Relaxed structures: Ba2LaNbO6

Shear strain was applied to Ba2LaNbO6 between [010] and [100]. The strain is the decrease of the right angle between them, in hundredths of a radian. Only the atoms relaxed in the strained cells.

Ba2LaNbO6 (C2/m), relaxed in HSE06 (VASP):
{"group": "C2/m", "cell": {"a": 10.492, "b": 6.075, "c": 6.142, "beta": 125.1}, "sites": [["Ba", "4i", 0.2478, 0, 0.7403], ["La", "2a", 0, 0, 0], ["Nb", "2d", 0, 0.5, 0.5], ["O", "4i", 0.2259, 0.5, 0.798], ["O", "8j", 0.0398, 0.2692, 0.315]]}

Ba2LaNbO6 (C2/m), +1.5% shear strain between [010] and [100], relaxed in HSE06 (VASP):
{"group": "P-1", "cell": {"a": 6.023, "b": 6.076, "c": 6.104, "alpha": 60.43, "beta": 60.85, "gamma": 60.57}, "sites": [["Ba", "2i", 0.2455, 0.2499, 0.2596], ["La", "1a", 0, 0, 0], ["Nb", "1h", 0.5, 0.5, 0.5], ["O", "2i", 0.2242, 0.3196, 0.6897], ["O", "2i", 0.2479, 0.7738, 0.6814], ["O", "2i", 0.3453, 0.7281, 0.2028]]}

Ba2LaNbO6 (C2/m), +1.5% shear strain between [010] and [100], relaxed in PBEsol (VASP):
{"group": "P-1", "cell": {"a": 5.986, "b": 6.038, "c": 6.084, "alpha": 60.53, "beta": 61.03, "gamma": 60.58}, "sites": [["Ba", "2i", 0.2445, 0.2492, 0.261], ["La", "1a", 0, 0, 0], ["Nb", "1h", 0.5, 0.5, 0.5], ["O", "2i", 0.2211, 0.3206, 0.6848], ["O", "2i", 0.2422, 0.7782, 0.6791], ["O", "2i", 0.3506, 0.729, 0.1962]]}

Ba2LaNbO6 (C2/m), +1.5% shear strain between [010] and [100], relaxed in r2SCAN (VASP):
{"group": "P-1", "cell": {"a": 6.041, "b": 6.09, "c": 6.122, "alpha": 60.45, "beta": 60.94, "gamma": 60.6}, "sites": [["Ba", "2i", 0.246, 0.2493, 0.2589], ["La", "1a", 0, 0, 0], ["Nb", "1h", 0.5, 0.5, 0.5], ["O", "2i", 0.2236, 0.3195, 0.6891], ["O", "2i", 0.2479, 0.7736, 0.6826], ["O", "2i", 0.3449, 0.7304, 0.202]]}

Ba2LaNbO6 (C2/m), +3% shear strain between [010] and [100], relaxed in HSE06 (VASP):
{"group": "P-1", "cell": {"a": 5.983, "b": 6.076, "c": 6.092, "alpha": 60.64, "beta": 61.14, "gamma": 61.22}, "sites": [["Ba", "2i", 0.2473, 0.2514, 0.2592], ["La", "1a", 0, 0, 0], ["Nb", "1h", 0.5, 0.5, 0.5], ["O", "2i", 0.2154, 0.3281, 0.6938], ["O", "2i", 0.2602, 0.775, 0.6796], ["O", "2i", 0.3435, 0.731, 0.2043]]}

Ba2LaNbO6 (C2/m), +3% shear strain between [010] and [100], relaxed in PBEsol (VASP):
{"group": "P-1", "cell": {"a": 5.947, "b": 6.038, "c": 6.072, "alpha": 60.73, "beta": 61.32, "gamma": 61.23}, "sites": [["Ba", "2i", 0.2461, 0.2503, 0.2607], ["La", "1a", 0, 0, 0], ["Nb", "1h", 0.5, 0.5, 0.5], ["O", "2i", 0.2123, 0.3291, 0.6883], ["O", "2i", 0.2541, 0.7792, 0.6776], ["O", "2i", 0.3492, 0.732, 0.1974]]}

Ba2LaNbO6 (C2/m), +3% shear strain between [010] and [100], relaxed in r2SCAN (VASP):
{"group": "P-1", "cell": {"a": 6.002, "b": 6.09, "c": 6.109, "alpha": 60.66, "beta": 61.23, "gamma": 61.24}, "sites": [["Ba", "2i", 0.2475, 0.2505, 0.2586], ["La", "1a", 0, 0, 0], ["Nb", "1h", 0.5, 0.5, 0.5], ["O", "2i", 0.2147, 0.3279, 0.6927], ["O", "2i", 0.2599, 0.7744, 0.6813], ["O", "2i", 0.3433, 0.7337, 0.2035]]}

Ba2LaNbO6 (C2/m), +4.5% shear strain between [010] and [100], relaxed in HSE06 (VASP):
{"group": "P-1", "cell": {"a": 5.944, "b": 6.077, "c": 6.079, "alpha": 60.85, "beta": 61.43, "gamma": 61.87}, "sites": [["Ba", "2i", 0.2479, 0.2531, 0.2589], ["La", "1a", 0, 0, 0], ["Nb", "1h", 0.5, 0.5, 0.5], ["O", "2i", 0.2105, 0.3322, 0.6956], ["O", "2i", 0.267, 0.7745, 0.6794], ["O", "2i", 0.3426, 0.7319, 0.2052]]}

Ba2LaNbO6 (C2/m), +4.5% shear strain between [010] and [100], relaxed in PBEsol (VASP):
{"group": "P-1", "cell": {"a": 5.908, "b": 6.039, "c": 6.059, "alpha": 60.94, "beta": 61.61, "gamma": 61.88}, "sites": [["Ba", "2i", 0.2475, 0.2513, 0.2605], ["La", "1a", 0, 0, 0], ["Nb", "1h", 0.5, 0.5, 0.5], ["O", "2i", 0.2057, 0.3351, 0.6906], ["O", "2i", 0.2637, 0.7789, 0.6772], ["O", "2i", 0.3479, 0.7344, 0.1987]]}

Ba2LaNbO6 (C2/m), +4.5% shear strain between [010] and [100], relaxed in r2SCAN (VASP):
{"group": "P-1", "cell": {"a": 5.962, "b": 6.091, "c": 6.097, "alpha": 60.86, "beta": 61.52, "gamma": 61.89}, "sites": [["Ba", "2i", 0.2484, 0.2517, 0.2583], ["La", "1a", 0, 0, 0], ["Nb", "1h", 0.5, 0.5, 0.5], ["O", "2i", 0.2089, 0.3331, 0.6948], ["O", "2i", 0.2682, 0.7739, 0.6811], ["O", "2i", 0.3421, 0.7357, 0.2048]]}
